Relaxed structures: HfTaTi2Si4

In HfTaTi2Si4, every Ti atom was replaced by V, Zr or Nb. Each began in the structure of HfTaTi2Si4, and the atoms and the lattice relaxed within its symmetry.

HfTaZr2Si4 (Pmmm), unstable to distortion according to a learned potential, relaxed in PBE (VASP):
{"group": "Pmmm", "cell": {"a": 3.831, "b": 4.801, "c": 7.593}, "sites": [["Hf", "1g", 0, 0.5, 0.5], ["Si", "2q", 0, 0, 0.2481], ["Si", "2t", 0.5, 0.5, 0.244], ["Ta", "1e", 0, 0.5, 0], ["Zr", "1b", 0.5, 0, 0], ["Zr", "1d", 0.5, 0, 0.5]]}

HfTaZr2Si4 (Pmmm), held on the lattice of HfTaTi2Si4, relaxed in PBE (VASP):
{"group": "Pmmm", "cell": {"a": 3.674, "b": 4.517, "c": 7.585}, "sites": [["Hf", "1g", 0, 0.5, 0.5], ["Si", "2q", 0, 0, 0.2478], ["Si", "2t", 0.5, 0.5, 0.2453], ["Ta", "1e", 0, 0.5, 0], ["Zr", "1b", 0.5, 0, 0], ["Zr", "1d", 0.5, 0, 0.5]]}
